Relaxed structures: CoPdSi2

A uniaxial stress strained CoPdSi2 along [010]. Positive strain is tensile. The atoms and the rest of the lattice relaxed, so that the only stress is the imposed one.

CoPdSi2 (P21), -3% uniaxial strain along [010], relaxed in PBEsol (VASP):
{"group": "P2_1", "cell": {"a": 4.642, "b": 4.474, "c": 4.66, "beta": 91.78}, "sites": [["Co", "2a", 0.3465, 0.6523, 0.5977], ["Pd", "2a", 0.1488, 0.3557, 0.0964], ["Si", "2a", 0.1675, 0.1481, 0.5799], ["Si", "2a", 0.364, 0.8439, 0.1124]]}

CoPdSi2 (P21), -1.5% uniaxial strain along [010], relaxed in PBEsol (VASP):
{"group": "P2_1", "cell": {"a": 4.616, "b": 4.543, "c": 4.632, "beta": 91.79}, "sites": [["Co", "2a", 0.3467, 0.6541, 0.5997], ["Pd", "2a", 0.1485, 0.3551, 0.0965], ["Si", "2a", 0.1684, 0.148, 0.5805], ["Si", "2a", 0.3625, 0.8428, 0.1134]]}

CoPdSi2 (P21), +1.5% uniaxial strain along [010], relaxed in PBEsol (VASP):
{"group": "P2_1", "cell": {"a": 4.569, "b": 4.681, "c": 4.575, "beta": 91.83}, "sites": [["Co", "2a", 0.3467, 0.6576, 0.6032], ["Pd", "2a", 0.1478, 0.355, 0.0967], ["Si", "2a", 0.1692, 0.1467, 0.5812], ["Si", "2a", 0.3609, 0.8407, 0.1159]]}

CoPdSi2 (P21), +3% uniaxial strain along [010], relaxed in PBEsol (VASP):
{"group": "P2_1", "cell": {"a": 4.547, "b": 4.75, "c": 4.548, "beta": 91.86}, "sites": [["Co", "2a", 0.395, 0.8409, 0.6533], ["Pd", "2a", 0.0968, 0.6443, 0.1473], ["Si", "2a", 0.1173, 0.1604, 0.3608], ["Si", "2a", 0.4187, 0.3544, 0.8305]]}

CoPdSi2 (P21), +3% uniaxial strain along [010], other dimensions held, relaxed in PBEsol (VASP):
{"group": "P2_1", "cell": {"a": 4.591, "b": 4.75, "c": 4.604, "beta": 91.81}, "sites": [["Co", "2a", 0.3486, 0.6576, 0.6045], ["Pd", "2a", 0.1461, 0.3562, 0.0973], ["Si", "2a", 0.1693, 0.1469, 0.5805], ["Si", "2a", 0.3615, 0.8392, 0.1162]]}
